Orthorhombic CsAuCuCl3 from first principles

CsAuCuCl3 was derived from CsAuCuI3 (Ama2; itself made from CsCu2I3 by substitution) by replacing I by Cl.

Method
We optimised the atoms and lattice with plane-wave PBE in our DFT code, keeping the symmetry. We then ran the hybrid HSE06+D3(BJ) (our DFT code) on the result.

Computing times, on virtual CPUs of a shared Intel Xeon (Granite Rapids) server
Method | k-points | One run
PBE (our DFT code) | 4×3×3 | 1.8 min on 1 CPU
HSE06+D3(BJ) (our DFT code) | 3×2×2 | 4.3 min on 2 CPUs
One run is the wall time to compute the 12-atom cell from scratch, at fixed geometry with those k-points, plus any analysis of its bands, orbitals and charges, which differs between methods.

Structure
Orthorhombic, Ama2 (No. 40), with a = 5.932 Å, b = 14.014 Å, c = 9.224 Å
Cu 4a (0, 0, 0.886)
Cl 4b (1/4, 0.1175, 0.936), 4b (1/4, 0.4145, 0.198), 4b (3/4, 0.1303, 0.239)
Cs 4b (1/4, 0.1511, 0.544)
Au 4a (0, 0, 0.196)

Cs has 5 Cl at 3.42 to 3.65 Å.

Properties
Property | PBE | HSE06+D3(BJ)
Band gap (eV) | 1.12 | 2.40
Formation energy (eV/atom) | −0.872 | n/a
Volume per atom (Å³) | 31.95 | n/a
Harmonic-mean electron mass (m_e) | 1.123 | n/a
Highest TO phonon at Γ (cm⁻¹) | 285 | n/a

In PBE the gap is nearly direct; the valence edge is mainly Cu d and Cl p. Local-orbital WC in the program SIESTA disagrees on the volume per atom, giving 26.01 Å³. The machine-learned potential SevenNet-0 has no result, as it relaxes the parent to another structure.

Stability
At 0 K, PBE finds almost no stiffness against one strain.